Relaxed structures: GeSb4Te7

Biaxial strain was applied to GeSb4Te7 in the (0001) plane. Positive strain is tensile. Indices refer to the conventional cell of the ordered crystal (P-3m1). The atoms and the rest of the lattice relaxed, so that the only stress is the imposed one.

GeSb4Te7 (P-3m1), -2% biaxial strain in the (0001) plane, relaxed in rVV10:
{"group": "P-3m1", "cell": {"a": 4.29, "c": 24.468}, "sites": [["Ge", "1a", 0, 0, 0], ["Sb", "2d", "1/3", "2/3", 0.584], ["Sb", "2d", "1/3", "2/3", 0.8439], ["Te", "1b", 0, 0, 0.5], ["Te", "2c", 0, 0, 0.2278], ["Te", "2d", "1/3", "2/3", 0.0713], ["Te", "2d", "1/3", "2/3", 0.344]]}
